Relaxed structures: CoAuCu2Sn4

The amount of In in CoAuCu2Sn4 was varied, by putting it in place of one Sn atom (next to 3 Co and 3 Cu) in cells of 32 and 8 atoms. In each cell the atoms and the lattice relaxed.

In substituting for Sn (next to 3 Co and 3 Cu) in CoAuCu2Sn4 (P3m1), 6.25% In, relaxed in PBE (VASP):
{"group": "P3m1", "cell": {"a": 8.256, "c": 10.66}, "sites": [["Au", "1c", "2/3", "1/3", 0.2439], ["Au", "3d", 0.1659, 0.3317, 0.2458], ["Co", "1c", "2/3", "1/3", 0.9925], ["Co", "3d", 0.1691, 0.3382, 0.9934], ["Cu", "1c", "2/3", "1/3", 0.511], ["Cu", "1c", "2/3", "1/3", 0.7554], ["Cu", "3d", 0.1663, 0.3327, 0.5094], ["Cu", "3d", 0.169, 0.3379, 0.755], ["In", "1a", 0, 0, 0.8791], ["Sn", "1a", 0, 0, 0.3915], ["Sn", "1b", "1/3", "2/3", 0.0965], ["Sn", "1b", "1/3", "2/3", 0.6279], ["Sn", "3d", 0.3312, 0.1656, 0.0912], ["Sn", "3d", 0.3322, 0.1661, 0.6328], ["Sn", "3d", 0.5, 0.0001, 0.8825], ["Sn", "3d", 0.5004, 0.0009, 0.3906]]}

In substituting for Sn (next to 3 Co and 3 Cu) in CoAuCu2Sn4 (P3m1), 25% In, relaxed in PBE (VASP) (doubtful):
8
Lattice="4.1479 0 0 -2.074 3.5922 0 0 0 10.593" pbc="T T T"
Sn 0 2.395 0.965
Au 0 0 2.609
Sn 2.074 1.197 4.155
Cu 0 0 5.403
Sn 0 2.395 6.708
Cu 0 0 7.992
In 2.074 1.197 9.304
Co 0 0 10.532
